Crystal record: AgFeRhF6 (P42nm)

The starting structure is that of LiZnRhF6 (P42nm), with Zn replaced by Fe, and Li replaced by Ag.

Method
VASP relaxed the atoms and the lattice in PBE+U, with PBE PAW potentials (F, Fe_pv, Rh_pv, Ag), a 520 eV cutoff, Gaussian smearing of 0.05 eV, U = 5.3 eV on Fe d and 5×5×2 k-points along the computed cell's own vectors. r2SCAN was run once at that geometry, with no U, from the same starting spins. The spins are collinear and spin–orbit coupling is left out, so no moment has an orbital part. An atom's moment is the part within a sphere round it, so the atoms' moments needn't add up to the cell's. In a test, such moments on V to Ni lay typically 0.2 to 0.4 μB from measured ordered moments. In a test, a search of spin orders like the one below ended with antiparallel spins for three in four known antiferromagnets, and with parallel ones for seven in eight ferromagnets.

Computing times, on virtual CPUs of a shared server
Method | k-points | Work | Runs | Total CPU time
PBE+U (VASP) | 5×5×2 | 1 cell of 18 atoms, relaxed | 3 | 61 min
r2SCAN (VASP) | 5×5×2 | 1 cell of 18 atoms, fixed geometry | 1 | 56 min
A total includes any relaxation, mostly from another method's geometry, and further runs for band edges, spin states, other properties or references, whose cells and meshes can differ.

The PBE+U formation energy is against the pure elements, each relaxed by the same method but with no U on Fe. It includes the fitted corrections of Wang et al. (2021) that the Materials Project uses: −0.462 eV for each F and −2.256 eV for each Fe. In a test on known compounds, such values lay typically 0.05 eV per atom from measured enthalpies, and over 0.18 in one case of ten. It doesn't show whether the crystal is stable against other compounds.

Results
Net spin moment of the 18-atom cell: PBE+U gives 8.00 μB, r2SCAN gives 8.00 μB
Formation energy: PBE+U gives −1.944 eV/atom
Volume: PBE+U gives 14.12 Å³ per atom

In PBE+U the state given has parallel spins, and a gap at the computed k-points. Its spins started with sizes of 5 μB on Fe and 1 μB on Rh. The crystal was first relaxed from a start with parallel spins, and one other pattern of signs was then tried at that geometry. The first state is the one given. The other had antiparallel spins that cancel, and lay within 1 meV per atom of Fe of it, above or below. So small a difference leaves the true order open. The relaxation kept the symmetry of the atoms and their starting spins. Any distortions of under 0.02 Å were then averaged out.

Structure
The crystal is tetragonal, P42nm (No. 102), with a = 5.033 Å, c = 10.036 Å. These and the sites are of the conventional cell, and the computed one has 18 atoms.

Element | Site | Position | Spin moment in PBE+U (μB) | Spin moment in r2SCAN (μB)
F | 4c | 0.1743, 0.8257, 0.4891 | 0.01 | 0.02
F | 4c | 0.2094, 0.7906, 0.1900 | 0.02 | 0.03
F | 4c | 0.2828, 0.2828, 0.3207 | 0.01 | 0.02
Fe | 2a | 0, 0, 0.6687 | 3.78 | 3.72
Rh | 2a | 0, 0, 0.3318 | 0.03 | 0.01
Ag | 2a | 0, 0, 1.0000 | 0.00 | 0.01